Crystal record: Rh11Co4Zn (P2/m)

The starting structure is that of Co4ZnGa11 (P2/m), with Ga replaced by Rh.

VASP relaxed the atoms and the lattice in PBE, with PBE PAW potentials (Co, Zn, Rh_pv), a 520 eV cutoff, Gaussian smearing of 0.1 eV and 4×5×4 k-points along the computed cell's own vectors. The spins are collinear and spin–orbit coupling is left out, so no moment has an orbital part. An atom's moment is the part within a sphere round it, so the atoms' moments needn't add up to the cell's. In a test, such moments on V to Ni lay typically 0.2 to 0.4 μB from measured ordered moments. In a test, a search of spin orders like the one below ended with antiparallel spins for three in four known antiferromagnets, and with parallel ones for seven in eight ferromagnets.

Computing times, on virtual CPUs of a shared server
Method | k-points | Work | Runs | Total CPU time
PBE (VASP) | 4×5×4 | 1 cell of 16 atoms, relaxed | 8 | 13 h
A total includes any relaxation, mostly from another method's geometry, and further runs for band edges, spin states, other properties or references, whose cells and meshes can differ.

A machine-learned potential finds that the relaxed structure, once disturbed, distorts and gains about 243 meV per atom or more. The PBE formation energy is against the pure elements, each relaxed by the same method, and has no fitted corrections. In a test on known compounds, such values lay typically 0.05 eV per atom from measured enthalpies, and over 0.18 in one case of ten.

The crystal is monoclinic (P2/m). Its 16-atom cell in extended XYZ format, in Å:
16
Lattice="6.3504 0 -0.0214 0 5.7209 0 -0.0313 0 6.4716" pbc="T T T"
Co 0.794 2.86 5.631
Co 5.525 2.86 0.82
Co 2.329 0 2.429
Co 3.99 0 4.021
Zn 3.175 0 -0.011
Rh 2.18 4.176 4.242
Rh 4.139 4.176 2.208
Rh 1.015 1.346 1.018
Rh 5.304 1.346 5.432
Rh 4.139 1.545 2.208
Rh 2.18 1.545 4.242
Rh 5.304 4.375 5.432
Rh 1.015 4.375 1.018
Rh -0.016 2.86 3.236
Rh -0.016 0 3.236
Rh 3.175 2.86 -0.011

Spin moments in μB, in the same order of atoms:
PBE: 1.02 −1.02 0.86 −0.86 0.00 0.08 −0.08 0.08 −0.08 −0.08 0.08 −0.08 0.08 0.00 0.00 0.00

Net spin moment of the 16-atom cell: PBE gives 0.00 μB
Formation energy: PBE gives 0.401 eV/atom
Volume: PBE gives 14.69 Å³ per atom

In PBE the state given has antiparallel spins that cancel, and no gap or one of under 0.1 eV. Its spins started with sizes of 2.5 μB on Co. The crystal was first relaxed from a start with parallel spins, and two other patterns of signs were then tried at that geometry. The lower lay 9 meV per atom of Co below the first state, so it was relaxed in its turn and is the one given. The first had no atom with a moment of 0.1 μB or more, with a net moment of 0.06 μB for this cell. So small a difference leaves the true order open. The relaxation kept the symmetry of the atoms and their starting spins. Any distortions of under 0.02 Å were then averaged out.

As the formation energy is positive, the crystal is unstable against its elements in this method.